Relaxed structures: Hf4CN3

A uniaxial stress strained Hf4CN3 along [010]. Positive strain is tensile. The atoms and the rest of the lattice relaxed, so that the only stress is the imposed one.

Hf4CN3 (Cmmm), -1.5% uniaxial strain along [010], relaxed in PBEsol (VASP):
{"group": "Cmmm", "cell": {"a": 6.413, "b": 8.903, "c": 3.203}, "sites": [["C", "2a", 0, 0, 0], ["Hf", "4h", 0.2466, 0, 0.5], ["Hf", "4i", 0, 0.2489, 0], ["N", "2b", 0, 0.5, 0], ["N", "4f", 0.25, 0.25, 0.5]]}

Hf4CN3 (Cmmm), -0.75% uniaxial strain along [010], relaxed in PBEsol (VASP):
{"group": "Cmmm", "cell": {"a": 6.406, "b": 8.97, "c": 3.199}, "sites": [["C", "2a", 0, 0, 0], ["Hf", "4h", 0.2469, 0, 0.5], ["Hf", "4i", 0, 0.2485, 0], ["N", "2b", 0, 0.5, 0], ["N", "4f", 0.25, 0.25, 0.5]]}

Hf4CN3 (Cmmm), +0.75% uniaxial strain along [010], relaxed in PBEsol (VASP):
{"group": "Cmmm", "cell": {"a": 6.392, "b": 9.106, "c": 3.191}, "sites": [["C", "2a", 0, 0, 0], ["Hf", "4h", 0.2475, 0, 0.5], ["Hf", "4i", 0, 0.2475, 0], ["N", "2b", 0, 0.5, 0], ["N", "4f", 0.25, 0.25, 0.5]]}

Hf4CN3 (Cmmm), +1.5% uniaxial strain along [010], relaxed in PBEsol (VASP):
{"group": "Cmmm", "cell": {"a": 6.385, "b": 9.174, "c": 3.187}, "sites": [["C", "2a", 0, 0, 0], ["Hf", "4h", 0.2478, 0, 0.5], ["Hf", "4i", 0, 0.2469, 0], ["N", "2b", 0, 0.5, 0], ["N", "4f", 0.25, 0.25, 0.5]]}

Hf4CN3 (Cmmm), +1.5% uniaxial strain along [010], other dimensions held, relaxed in PBEsol (VASP):
{"group": "Cmmm", "cell": {"a": 6.399, "b": 9.174, "c": 3.195}, "sites": [["C", "2a", 0, 0, 0], ["Hf", "4h", 0.2476, 0, 0.5], ["Hf", "4i", 0, 0.247, 0], ["N", "2b", 0, 0.5, 0], ["N", "4f", 0.25, 0.25, 0.5]]}
